Relaxed structures: VWGeSi3

Films of VWGeSi3 with (110) faces were cut to different thicknesses. Each has the bulk's composition, and bare surfaces. The in-plane lattice was held at the bulk's, and all atoms relaxed.

VWGeSi3 (P4mm), relaxed in r2SCAN:
{"group": "P4mm", "cell": {"a": 3.198, "c": 7.877}, "sites": [["Ge", "1b", 0.5, 0.5, 0.8294], ["Si", "1a", 0, 0, 0.3389], ["Si", "1a", 0, 0, 0.6519], ["Si", "1b", 0.5, 0.5, 0.1746], ["V", "1b", 0.5, 0.5, 0.4981], ["W", "1a", 0, 0, 0.0071]]}

The (110) surface of VWGeSi3 (P4mm), 4.5 Å film, relaxed in r2SCAN:
12
Lattice="7.8768 0 0 0 4.5224 0 0 0 15.2537" pbc="T T F"
Ge 1.411 0 6.092
Si 6.396 0 6.377
V 3.966 0 6.508
Si 5.206 2.261 6.549
Si 2.716 2.261 6.623
W 7.873 2.261 6.898
W 7.873 0 8.356
Si 2.716 0 8.631
Si 5.206 0 8.705
V 3.966 2.261 8.746
Si 6.396 2.261 8.877
Ge 1.411 2.261 9.162

The (110) surface of VWGeSi3 (P4mm), 4.5 Å film, relaxed in PBEsol:
12
Lattice="7.882 0 0 0 4.5072 0 0 0 15.2537" pbc="T T F"
Ge 1.422 0 6.103
Si 6.402 0 6.364
V 3.968 0 6.506
Si 2.709 2.254 6.637
Si 5.209 2.254 6.567
W 7.877 2.254 6.901
W 7.877 0 8.352
Si 2.709 0 8.616
Si 5.209 0 8.686
V 3.968 2.254 8.748
Si 6.402 2.254 8.89
Ge 1.422 2.254 9.15

The (110) surface of VWGeSi3 (P4mm), 6.8 Å film, relaxed in r2SCAN:
18
Lattice="7.8768 0 0 0 4.5224 0 0 0 17.5073" pbc="T T F"
Ge 1.216 0 6.254
Si 6.502 0 6.521
Si 2.83 2.261 6.467
V 3.964 0 6.618
Si 5.23 2.261 6.555
W 7.804 2.261 6.624
Si 2.713 0 8.754
Si 5.2 0 8.754
W 7.852 0 8.754
Ge 1.357 2.261 8.754
V 3.958 2.261 8.754
Si 6.531 2.261 8.754
V 3.964 0 10.889
W 7.804 2.261 10.884
Si 6.502 0 10.986
Si 2.83 2.261 11.04
Si 5.23 2.261 10.952
Ge 1.216 0 11.253

The (110) surface of VWGeSi3 (P4mm), 6.8 Å film, relaxed in PBEsol:
18
Lattice="7.882 0 0 0 4.5072 0 0 0 17.5073" pbc="T T F"
Ge 1.26 0 6.288
Si 6.511 0 6.521
Si 2.799 2.254 6.484
Si 5.221 2.254 6.544
V 3.965 0 6.627
W 7.814 2.254 6.63
Si 2.715 0 8.754
Si 5.197 0 8.754
W 7.859 0 8.754
Ge 1.361 2.254 8.754
V 3.961 2.254 8.754
Si 6.529 2.254 8.754
V 3.965 0 10.88
W 7.814 2.254 10.877
Si 6.511 0 10.986
Si 2.799 2.254 11.024
Si 5.221 2.254 10.963
Ge 1.26 0 11.219

The (110) surface of VWGeSi3 (P4mm), 9.0 Å film, relaxed in r2SCAN:
24
Lattice="7.8768 0 0 0 4.5224 0 0 0 19.761" pbc="T T F"
Ge 1.219 0 6.25
Si 6.485 0 6.524
Si 2.845 2.261 6.46
V 3.973 0 6.611
Si 5.231 2.261 6.573
W 7.786 2.261 6.57
Si 2.72 0 8.73
W 7.84 0 8.732
Ge 1.346 2.261 8.702
Si 5.211 0 8.772
V 3.955 2.261 8.775
Si 6.528 2.261 8.76
V 3.955 0 10.986
Si 6.528 0 11.001
Si 2.72 2.261 11.031
Si 5.211 2.261 10.989
W 7.84 2.261 11.029
Ge 1.346 0 11.059
V 3.973 2.261 13.15
Si 5.231 0 13.188
W 7.786 0 13.191
Si 6.485 2.261 13.237
Si 2.845 0 13.301
Ge 1.219 2.261 13.511

The (110) surface of VWGeSi3 (P4mm), 9.0 Å film, relaxed in PBEsol:
24
Lattice="7.882 0 0 0 4.5072 0 0 0 19.761" pbc="T T F"
Ge 1.26 0 6.284
Si 6.493 0 6.53
Si 2.819 2.254 6.474
V 3.974 0 6.628
Si 5.22 2.254 6.563
W 7.797 2.254 6.575
Si 2.719 0 8.737
W 7.846 0 8.738
Ge 1.348 2.254 8.71
Si 5.211 0 8.775
V 3.957 2.254 8.776
Si 6.529 2.254 8.759
V 3.957 0 10.985
Si 6.529 0 11.002
Si 2.719 2.254 11.024
Si 5.211 2.254 10.986
W 7.846 2.254 11.023
Ge 1.348 0 11.051
V 3.974 2.254 13.133
Si 5.22 0 13.198
W 7.797 0 13.186
Si 6.493 2.254 13.231
Si 2.819 0 13.287
Ge 1.26 2.254 13.477

The (110) surface of VWGeSi3 (P4mm), 11.3 Å film, relaxed in r2SCAN:
30
Lattice="7.8768 0 0 0 4.5224 0 0 0 22.0147" pbc="T T F"
Ge 1.214 0 6.256
Si 6.479 0 6.532
Si 2.848 2.261 6.458
V 3.971 0 6.619
Si 5.223 2.261 6.584
W 7.779 2.261 6.572
Si 2.724 0 8.721
W 7.838 0 8.734
Ge 1.349 2.261 8.691
Si 5.21 0 8.776
V 3.956 2.261 8.782
Si 6.523 2.261 8.757
Ge 1.356 0 11.007
V 3.956 0 11.007
Si 6.52 0 11.007
Si 2.73 2.261 11.007
Si 5.217 2.261 11.007
W 7.839 2.261 11.007
Si 5.21 0 13.238
V 3.956 2.261 13.233
Si 2.724 0 13.294
W 7.838 0 13.28
Ge 1.349 2.261 13.324
Si 6.523 2.261 13.258
V 3.971 0 15.395
Si 5.223 2.261 15.431
W 7.779 2.261 15.442
Si 6.479 0 15.483
Si 2.848 2.261 15.557
Ge 1.214 0 15.759

The (110) surface of VWGeSi3 (P4mm), 11.3 Å film, relaxed in PBEsol:
30
Lattice="7.882 0 0 0 4.5072 0 0 0 22.0147" pbc="T T F"
Ge 1.251 0 6.292
Si 6.489 0 6.54
Si 2.823 2.254 6.477
V 3.973 0 6.64
Si 5.214 2.254 6.578
W 7.79 2.254 6.582
Si 2.723 0 8.732
W 7.844 0 8.744
Ge 1.351 2.254 8.703
Si 5.21 0 8.784
V 3.959 2.254 8.787
Si 6.525 2.254 8.759
Ge 1.358 0 11.007
V 3.958 0 11.007
Si 6.523 0 11.007
Si 2.73 2.254 11.007
Si 5.219 2.254 11.007
W 7.845 2.254 11.007
Si 5.21 0 13.231
V 3.959 2.254 13.228
Si 2.723 0 13.283
W 7.844 0 13.271
Ge 1.351 2.254 13.311
Si 6.525 2.254 13.256
V 3.973 0 15.375
Si 5.214 2.254 15.437
W 7.79 2.254 15.433
Si 6.489 0 15.474
Si 2.823 2.254 15.538
Ge 1.251 0 15.723
